Crystal record: Cs2NaTaS4 (Fddd)

Cs2NaTaS4 was modelled from Cs2AgTaS4 (Fddd) by replacing Ag by Na.

PBEsol: plane-wave DFT (GPAW), gave the structure
HSE06@PBE: hybrid DFT (GPAW), at the PBEsol geometry
MACE-MPA-0: machine-learned potential, relaxed for itself
r2SCAN+rVV10: meta-GGA DFT (VASP), at the PBEsol geometry

Computing times, on virtual CPUs of a shared server
Method | k-points | One run
PBEsol (GPAW) | 4×4×4 | 4 min on 8 CPUs
r2SCAN+rVV10 (VASP) | 4×4×4 | not given
HSE06@PBE (GPAW) | 3×3×3 | 12 min on 8 CPUs
MACE-MPA-0 | n/a | under 1 s on 1 CPU
One run is the wall time to compute the 16-atom cell from scratch, at fixed geometry with those k-points, plus any analysis of its bands, orbitals and charges, which differs between methods.

The formation energy's elemental references include the S8 molecule.

{"space_group": "Fddd (No. 70, origin choice 1)", "abc_angstrom": [6.612, 14.065, 23.802], "angles": [90, 90, 90], "sites": [["S", "32h", 0.3037, 0.095, 0.0549], ["Na", "8a", 0, 0, 0], ["Cs", "16g", 0, 0, 0.3194], ["Ta", "8b", 0, 0, 0.5]]}

Cs has 6 S at 3.52 to 3.69 Å.

Property | Method and value
Band gap (eV) | PBEsol gives 2.76, HSE06@PBE gives 3.95, r2SCAN+rVV10 gives 3.13
Formation energy (eV/atom) | PBEsol gives −1.241, MACE-MPA-0 gives −1.259
Volume per atom (Å³) | PBEsol gives 34.58, MACE-MPA-0 gives 37.11
Harmonic-mean electron mass (m_e) | PBEsol gives 1.424
Harmonic-mean hole mass (m_e) | PBEsol gives 2.66

In PBEsol the gap is direct; the valence edge is mainly S p; the conduction edge is mainly Ta d.

At 0 K, MACE-MPA-0 finds it unstable, with imaginary vibration at the zone centre (down to 27i cm⁻¹).